Relaxed structures: MnFeCo6

Biaxial strain was applied to MnFeCo6 in the (110) plane. Positive strain is tensile. The atoms and the rest of the lattice relaxed, so that the only stress is the imposed one.

MnFeCo6 (P4/mmm), -1.6% biaxial strain in the (110) plane, spin-polarized, relaxed in PBEsol (VASP) (doubtful):
{"group": "Cmmm", "cell": {"a": 4.816, "b": 4.935, "c": 6.836}, "sites": [["Co", "2b", 0, 0.5, 0], ["Co", "2c", 0, 0.5, 0.5], ["Co", "8m", 0.25, 0.25, 0.2536], ["Fe", "2a", 0, 0, 0], ["Mn", "2d", 0, 0, 0.5]]}

MnFeCo6 (P4/mmm), -0.8% biaxial strain in the (110) plane, spin-polarized, relaxed in PBEsol (VASP) (doubtful):
{"group": "Cmmm", "cell": {"a": 4.855, "b": 4.915, "c": 6.892}, "sites": [["Co", "2b", 0, 0.5, 0], ["Co", "2c", 0, 0.5, 0.5], ["Co", "8m", 0.25, 0.25, 0.2536], ["Fe", "2a", 0, 0, 0], ["Mn", "2d", 0, 0, 0.5]]}

MnFeCo6 (P4/mmm), +0.8% biaxial strain in the (110) plane, spin-polarized, relaxed in PBEsol (VASP) (doubtful):
{"group": "Cmmm", "cell": {"a": 4.874, "b": 4.934, "c": 7.003}, "sites": [["Co", "2b", 0, 0.5, 0], ["Co", "2c", 0, 0.5, 0.5], ["Co", "8m", 0.25, 0.25, 0.2538], ["Fe", "2a", 0, 0, 0], ["Mn", "2d", 0, 0, 0.5]]}

MnFeCo6 (P4/mmm), +1.6% biaxial strain in the (110) plane, spin-polarized, relaxed in PBEsol (VASP) (doubtful):
{"group": "Cmmm", "cell": {"a": 4.855, "b": 4.973, "c": 7.059}, "sites": [["Co", "2b", 0, 0.5, 0], ["Co", "2c", 0, 0.5, 0.5], ["Co", "8m", 0.25, 0.25, 0.2538], ["Fe", "2a", 0, 0, 0], ["Mn", "2d", 0, 0, 0.5]]}

MnFeCo6 (P4/mmm), +1.6% biaxial strain in the (110) plane, other dimensions held, spin-polarized, relaxed in PBEsol (VASP) (doubtful):
{"group": "Cmmm", "cell": {"a": 4.895, "b": 4.973, "c": 7.059}, "sites": [["Co", "2b", 0, 0.5, 0], ["Co", "2c", 0, 0.5, 0.5], ["Co", "8m", 0.25, 0.25, 0.2537], ["Fe", "2a", 0, 0, 0], ["Mn", "2d", 0, 0, 0.5]]}
